Crystal record: TiCu3Al8 (C222)

The starting structure is that of Al2Cu (I4/mcm), with 1/4 of the Cu replaced by Ti in one ordered arrangement.

We optimised the atoms and lattice with plane-wave PBEsol in VASP, keeping the symmetry. For comparison we relaxed it with the machine-learned potential PET-OMat-S.

Computing times, on virtual CPUs of a shared server
Method | k-points | One run
PBEsol (VASP) | 7×7×4 | not given
r2SCAN (GPAW) | 7×7×4 | 4.5 min on 8 CPUs
PET-OMat-S | n/a | under 1 s on 1 CPU
One run is the wall time to compute the 12-atom cell from scratch, at fixed geometry with those k-points, plus any analysis of its bands, orbitals and charges, which differs between methods.

A machine-learned potential finds that this structure, once disturbed, distorts and gains at least 99 meV per atom. The density of states is a broadened average over interpolated bands, and can be 20% or more from the value at the Fermi level itself.

The crystal is orthorhombic, C222 (No. 21), with a = 5.040 Å, b = 8.880 Å, c = 8.316 Å. Its sites are Al 8l (0.243, 0.093, 0.244), 4k (1/4, 1/4, 0.571), 4k (1/4, 3/4, 0.086); Ti 2c (0, 1/2, 1/2); Cu 2b (0, 1/2, 0), 2a (0, 0, 0), 2d (0, 0, 1/2).

Property | Method and value
Formation energy (eV/atom) | PBEsol gives −0.070, PET-OMat-S gives −0.052
Volume per atom (Å³) | PBEsol gives 15.51, PET-OMat-S gives 16.03
Density of states within 0.4 eV of E_F (states/eV per atom) | PBEsol gives 0.41

It has no band gap in PBEsol.

At 0 K, PET-OMat-S finds it unstable, with imaginary vibration at the zone centre (down to 74i cm⁻¹).